Relaxed structures: V3C2N

Biaxial strain was applied to V3C2N in the (001) plane. Positive strain is tensile. Indices refer to the conventional cell of the ordered crystal (Immm). On the cubic axes of the simpler crystal in which C and N aren't told apart, (001) is of the type {110}. The atoms and the rest of the lattice relaxed, so that the only stress is the imposed one.

V3C2N (Immm), relaxed in PBEsol:
{"group": "Immm", "cell": {"a": 2.9, "b": 4.095, "c": 8.727}, "sites": [["C", "4j", 0, 0.5, 0.3336], ["N", "2d", 0, 0.5, 0], ["V", "2a", 0, 0, 0], ["V", "4i", 0, 0, 0.3283]]}

V3C2N (Immm), relaxed in HSE06:
{"group": "Immm", "cell": {"a": 2.9, "b": 4.081, "c": 8.714}, "sites": [["C", "4j", 0, 0.5, 0.3347], ["N", "2d", 0, 0.5, 0], ["V", "2a", 0, 0, 0], ["V", "4i", 0, 0, 0.3244]]}

V3C2N (Immm), relaxed in HISS:
{"group": "Immm", "cell": {"a": 2.889, "b": 4.056, "c": 8.681}, "sites": [["C", "4j", 0, 0.5, 0.3353], ["N", "2d", 0, 0.5, 0], ["V", "2a", 0, 0, 0], ["V", "4i", 0, 0, 0.3224]]}

V3C2N (Immm), +0.5% biaxial strain in the (001) plane, relaxed in r2SCAN:
{"group": "Immm", "cell": {"a": 2.935, "b": 4.14, "c": 8.763}, "sites": [["C", "4j", 0, 0.5, 0.3337], ["N", "2d", 0, 0.5, 0], ["V", "2a", 0, 0, 0], ["V", "4i", 0, 0, 0.3266]]}

V3C2N (Immm), +0.5% biaxial strain in the (001) plane, relaxed in PBEsol:
{"group": "Immm", "cell": {"a": 2.915, "b": 4.116, "c": 8.699}, "sites": [["C", "4j", 0, 0.5, 0.3336], ["N", "2d", 0, 0.5, 0], ["V", "2a", 0, 0, 0], ["V", "4i", 0, 0, 0.3284]]}

V3C2N (Immm), +0.5% biaxial strain in the (001) plane, relaxed in HSE06:
{"group": "Immm", "cell": {"a": 2.916, "b": 4.103, "c": 8.685}, "sites": [["C", "4j", 0, 0.5, 0.3347], ["N", "2d", 0, 0.5, 0], ["V", "2a", 0, 0, 0], ["V", "4i", 0, 0, 0.3245]]}

V3C2N (Immm), +0.5% biaxial strain in the (001) plane, relaxed in HISS:
{"group": "Immm", "cell": {"a": 2.903, "b": 4.076, "c": 8.655}, "sites": [["C", "4j", 0, 0.5, 0.3352], ["N", "2d", 0, 0.5, 0], ["V", "2a", 0, 0, 0], ["V", "4i", 0, 0, 0.3224]]}

V3C2N (Immm), +1% biaxial strain in the (001) plane, relaxed in r2SCAN:
{"group": "Immm", "cell": {"a": 2.949, "b": 4.161, "c": 8.737}, "sites": [["C", "4j", 0, 0.5, 0.3337], ["N", "2d", 0, 0.5, 0], ["V", "2a", 0, 0, 0], ["V", "4i", 0, 0, 0.3267]]}

V3C2N (Immm), +1% biaxial strain in the (001) plane, relaxed in PBEsol:
{"group": "Immm", "cell": {"a": 2.929, "b": 4.136, "c": 8.671}, "sites": [["C", "4j", 0, 0.5, 0.3335], ["N", "2d", 0, 0.5, 0], ["V", "2a", 0, 0, 0], ["V", "4i", 0, 0, 0.3285]]}

V3C2N (Immm), +1% biaxial strain in the (001) plane, relaxed in HSE06:
{"group": "Immm", "cell": {"a": 2.93, "b": 4.124, "c": 8.66}, "sites": [["C", "4j", 0, 0.5, 0.3346], ["N", "2d", 0, 0.5, 0], ["V", "2a", 0, 0, 0], ["V", "4i", 0, 0, 0.3246]]}

V3C2N (Immm), +1% biaxial strain in the (001) plane, relaxed in HISS:
{"group": "Immm", "cell": {"a": 2.918, "b": 4.096, "c": 8.631}, "sites": [["C", "4j", 0, 0.5, 0.3351], ["N", "2d", 0, 0.5, 0], ["V", "2a", 0, 0, 0], ["V", "4i", 0, 0, 0.3224]]}

V3C2N (Immm), +1.5% biaxial strain in the (001) plane, relaxed in r2SCAN:
{"group": "Immm", "cell": {"a": 2.964, "b": 4.182, "c": 8.712}, "sites": [["C", "4j", 0, 0.5, 0.3336], ["N", "2d", 0, 0.5, 0], ["V", "2a", 0, 0, 0], ["V", "4i", 0, 0, 0.3268]]}

V3C2N (Immm), +1.5% biaxial strain in the (001) plane, relaxed in PBEsol:
{"group": "Immm", "cell": {"a": 2.944, "b": 4.157, "c": 8.646}, "sites": [["C", "4j", 0, 0.5, 0.3335], ["N", "2d", 0, 0.5, 0], ["V", "2a", 0, 0, 0], ["V", "4i", 0, 0, 0.3286]]}

V3C2N (Immm), +1.5% biaxial strain in the (001) plane, relaxed in HSE06:
{"group": "Immm", "cell": {"a": 2.945, "b": 4.144, "c": 8.636}, "sites": [["C", "4j", 0, 0.5, 0.3345], ["N", "2d", 0, 0.5, 0], ["V", "2a", 0, 0, 0], ["V", "4i", 0, 0, 0.3247]]}

V3C2N (Immm), +1.5% biaxial strain in the (001) plane, relaxed in HISS:
{"group": "Immm", "cell": {"a": 2.932, "b": 4.117, "c": 8.607}, "sites": [["C", "4j", 0, 0.5, 0.335], ["N", "2d", 0, 0.5, 0], ["V", "2a", 0, 0, 0], ["V", "4i", 0, 0, 0.3223]]}

V3C2N (Immm), +1.5% biaxial strain in the (001) plane, other dimensions held, relaxed in r2SCAN:
{"group": "Immm", "cell": {"a": 2.964, "b": 4.182, "c": 8.789}, "sites": [["C", "4j", 0, 0.5, 0.3337], ["N", "2d", 0, 0.5, 0], ["V", "2a", 0, 0, 0], ["V", "4i", 0, 0, 0.3263]]}

V3C2N (Immm), +1.5% biaxial strain in the (001) plane, other dimensions held, relaxed in PBEsol:
{"group": "Immm", "cell": {"a": 2.944, "b": 4.157, "c": 8.727}, "sites": [["C", "4j", 0, 0.5, 0.3335], ["N", "2d", 0, 0.5, 0], ["V", "2a", 0, 0, 0], ["V", "4i", 0, 0, 0.3281]]}

V3C2N (Immm), +1.5% biaxial strain in the (001) plane, other dimensions held, relaxed in HSE06:
{"group": "Immm", "cell": {"a": 2.945, "b": 4.144, "c": 8.709}, "sites": [["C", "4j", 0, 0.5, 0.3346], ["N", "2d", 0, 0.5, 0], ["V", "2a", 0, 0, 0], ["V", "4i", 0, 0, 0.3241]]}

V3C2N (Immm), +1.5% biaxial strain in the (001) plane, other dimensions held, relaxed in HISS:
{"group": "Immm", "cell": {"a": 2.932, "b": 4.117, "c": 8.681}, "sites": [["C", "4j", 0, 0.5, 0.3351], ["N", "2d", 0, 0.5, 0], ["V", "2a", 0, 0, 0], ["V", "4i", 0, 0, 0.3218]]}
